Crystal record: Mn3Co3As2P (P-6)

This crystal was modelled from MnNiP (P-62m) by replacing Ni by Co, then replacing 66.7% of the P by As in an ordered pattern.

How was it computed?
The geometry is from PBE (VASP, 500 eV cutoff) under symmetry constraints. Values from the machine-learned potential MACE-MPA-0 follow a separate relaxation.

Computing times, on virtual CPUs of a shared server
Method | k-points | One run
PBE (VASP) | 7×7×9 | 5 min on 2 CPUs
MACE-MPA-0 | n/a | under 1 s on 1 CPU
One run is the wall time to compute the 9-atom cell from scratch, at fixed geometry with those k-points, plus any analysis of its bands, orbitals and charges, which differs between methods.

The formation energy's elemental references include antiferromagnetic fcc Mn and orthorhombic P. The spins were started parallel, and another order may lie lower.

Where are the atoms?
The crystal is hexagonal (P-6). Its primitive cell in JSON:
{"lattice_angstrom": [[6.0165, 0.0, 0.0], [-3.0083, 5.2104, 0.0], [0.0, 0.0, 3.5538]], "species": ["As", "As", "P", "Mn", "Mn", "Mn", "Co", "Co", "Co"], "fractional": [[0.0, 0.0, 0.0], [0.3333, 0.6667, 0.5], [0.6667, 0.3333, 0.5], [0.594, 0.0172, 0.0], [0.9828, 0.5768, 0.0], [0.4232, 0.406, 0.0], [0.2673, 0.0139, 0.5], [0.9861, 0.2534, 0.5], [0.7466, 0.7327, 0.5]]}

What does the calculation predict?
Property | PBE | MACE-MPA-0
Formation energy (eV/atom) | −0.381 | −0.391
Spin moment per atom (μB) | 1.04 | n/a
Volume per atom (Å³) | 12.38 | 12.57
Bulk modulus (GPa) | n/a | 138

It has no band gap in PBE, and the states at the Fermi level are mainly Co d and Mn d.

What is known of its stability?
At 0 K, MACE-MPA-0 finds no imaginary vibration in a supercell of 72 atoms. Its PBE energy of mixing from MnCoP and MnCoAs in the P-62m structure is +6 meV/atom.